Relaxed structures: ZrTi2Se6

A uniaxial stress strained ZrTi2Se6 along [1-100]. Positive strain is tensile. The atoms and the rest of the lattice relaxed, so that the only stress is the imposed one.

ZrTi2Se6 (P-3m1), relaxed in LDA (CP2K):
{"group": "P-3m1", "cell": {"a": 3.537, "c": 17.63}, "sites": [["Se", "2d", "1/3", "2/3", 0.2484], ["Se", "2d", "1/3", "2/3", 0.5941], ["Se", "2d", "1/3", "2/3", 0.9217], ["Ti", "2c", 0, 0, 0.1634], ["Zr", "1b", 0, 0, 0.5]]}

ZrTi2Se6 (P-3m1), -1.2% uniaxial strain along [1-100], relaxed in r2SCAN+D3(BJ) (our DFT code):
{"group": "C2/m", "cell": {"a": 6.21, "b": 3.638, "c": 18.23, "beta": 90.26}, "sites": [["Se", "4i", 0.1664, 0.5, 0.5902], ["Se", "4i", 0.1667, 0.5, 0.2455], ["Se", "4i", 0.1668, 0.5, 0.918], ["Ti", "4i", 0, 0, 0.1637], ["Zr", "2c", 0, 0, 0.5]]}

ZrTi2Se6 (P-3m1), -1.2% uniaxial strain along [1-100], relaxed in rVV10 (our DFT code):
{"group": "C2/m", "cell": {"a": 6.275, "b": 3.676, "c": 18.293, "beta": 90.3}, "sites": [["Se", "4i", 0.1665, 0.5, 0.5917], ["Se", "4i", 0.1669, 0.5, 0.9194], ["Se", "4i", 0.167, 0.5, 0.2469], ["Ti", "4i", 0.0001, 0, 0.1637], ["Zr", "2c", 0, 0, 0.5]]}

ZrTi2Se6 (P-3m1), -1.2% uniaxial strain along [1-100], relaxed in HSE06+D3(BJ) (our DFT code):
{"group": "C2/m", "cell": {"a": 6.104, "b": 3.574, "c": 17.515, "beta": 90.23}, "sites": [["Se", "4i", 0.1663, 0.5, 0.5944], ["Se", "4i", 0.1665, 0.5, 0.9213], ["Se", "4i", 0.1667, 0.5, 0.2491], ["Ti", "4i", 0.0001, 0, 0.1639], ["Zr", "2c", 0, 0, 0.5]]}

ZrTi2Se6 (P-3m1), -2.4% uniaxial strain along [1-100], relaxed in r2SCAN+D3(BJ) (our DFT code):
{"group": "C2/m", "cell": {"a": 6.135, "b": 3.647, "c": 18.286, "beta": 90.6}, "sites": [["Se", "4i", 0.1665, 0.5, 0.5904], ["Se", "4i", 0.1672, 0.5, 0.2457], ["Se", "4i", 0.1672, 0.5, 0.9181], ["Ti", "4i", 0.0001, 0, 0.1638], ["Zr", "2c", 0, 0, 0.5]]}

ZrTi2Se6 (P-3m1), -2.4% uniaxial strain along [1-100], relaxed in rVV10 (our DFT code):
{"group": "C2/m", "cell": {"a": 6.199, "b": 3.687, "c": 18.346, "beta": 90.61}, "sites": [["Se", "4i", 0.1664, 0.5, 0.5918], ["Se", "4i", 0.1672, 0.5, 0.9195], ["Se", "4i", 0.1674, 0.5, 0.2471], ["Ti", "4i", 0.0002, 0, 0.1638], ["Zr", "2c", 0, 0, 0.5]]}

ZrTi2Se6 (P-3m1), -2.4% uniaxial strain along [1-100], relaxed in HSE06+D3(BJ) (our DFT code):
{"group": "C2/m", "cell": {"a": 6.03, "b": 3.583, "c": 17.554, "beta": 90.53}, "sites": [["Se", "4i", 0.1661, 0.5, 0.5946], ["Se", "4i", 0.1667, 0.5, 0.9215], ["Se", "4i", 0.1669, 0.5, 0.2494], ["Ti", "4i", 0.0001, 0, 0.164], ["Zr", "2c", 0, 0, 0.5]]}

ZrTi2Se6 (P-3m1), -3.6% uniaxial strain along [1-100], relaxed in r2SCAN+D3(BJ) (our DFT code):
{"group": "C2/m", "cell": {"a": 6.06, "b": 3.658, "c": 18.331, "beta": 90.99}, "sites": [["Se", "4i", 0.1667, 0.5, 0.5906], ["Se", "4i", 0.1677, 0.5, 0.9182], ["Se", "4i", 0.1678, 0.5, 0.2459], ["Ti", "4i", 0.0003, 0, 0.1638], ["Zr", "2c", 0, 0, 0.5]]}

ZrTi2Se6 (P-3m1), -3.6% uniaxial strain along [1-100], relaxed in rVV10 (our DFT code):
{"group": "C2/m", "cell": {"a": 6.123, "b": 3.698, "c": 18.395, "beta": 90.95}, "sites": [["Se", "4i", 0.1663, 0.5, 0.592], ["Se", "4i", 0.1674, 0.5, 0.9197], ["Se", "4i", 0.1679, 0.5, 0.2473], ["Ti", "4i", 0.0002, 0, 0.1638], ["Zr", "2c", 0, 0, 0.5]]}

ZrTi2Se6 (P-3m1), -3.6% uniaxial strain along [1-100], relaxed in HSE06+D3(BJ) (our DFT code):
{"group": "C2/m", "cell": {"a": 5.955, "b": 3.592, "c": 17.598, "beta": 90.88}, "sites": [["Se", "4i", 0.1661, 0.5, 0.5948], ["Se", "4i", 0.167, 0.5, 0.9216], ["Se", "4i", 0.1674, 0.5, 0.2497], ["Ti", "4i", 0.0001, 0, 0.1641], ["Zr", "2c", 0, 0, 0.5]]}

ZrTi2Se6 (P-3m1), -3.6% uniaxial strain along [1-100], relaxed in LDA (CP2K):
{"group": "C2/m", "cell": {"a": 5.906, "b": 3.565, "c": 17.765, "beta": 90.87}, "sites": [["Se", "4i", 0.1658, 0.5, 0.5949], ["Se", "4i", 0.1669, 0.5, 0.9221], ["Se", "4i", 0.1673, 0.5, 0.2491], ["Ti", "4i", 0.0002, 0, 0.1635], ["Zr", "2c", 0, 0, 0.5]]}

ZrTi2Se6 (P-3m1), -3.6% uniaxial strain along [1-100], other dimensions held, relaxed in r2SCAN+D3(BJ) (our DFT code):
{"group": "C2/m", "cell": {"a": 6.059, "b": 3.629, "c": 18.17, "beta": 90.0}, "sites": [["Se", "4i", 0.163, 0.5, 0.4084], ["Se", "4i", 0.164, 0.5, 0.0809], ["Se", "4i", 0.1645, 0.5, 0.7532], ["Ti", "4i", 0.0003, 0, 0.8362], ["Zr", "2c", 0, 0, 0.5]]}

ZrTi2Se6 (P-3m1), -3.6% uniaxial strain along [1-100], other dimensions held, relaxed in rVV10 (our DFT code):
{"group": "C2/m", "cell": {"a": 6.123, "b": 3.667, "c": 18.231, "beta": 90.0}, "sites": [["Se", "4i", 0.1629, 0.5, 0.4069], ["Se", "4i", 0.1641, 0.5, 0.0795], ["Se", "4i", 0.1647, 0.5, 0.7518], ["Ti", "4i", 0.0003, 0, 0.8362], ["Zr", "2c", 0, 0, 0.5]]}

ZrTi2Se6 (P-3m1), -3.6% uniaxial strain along [1-100], other dimensions held, relaxed in HSE06+D3(BJ) (our DFT code):
{"group": "C2/m", "cell": {"a": 5.955, "b": 3.567, "c": 17.474, "beta": 90.0}, "sites": [["Se", "4i", 0.1629, 0.5, 0.4044], ["Se", "4i", 0.1638, 0.5, 0.0776], ["Se", "4i", 0.1647, 0.5, 0.7497], ["Ti", "4i", 0.0004, 0, 0.836], ["Zr", "2c", 0, 0, 0.5]]}
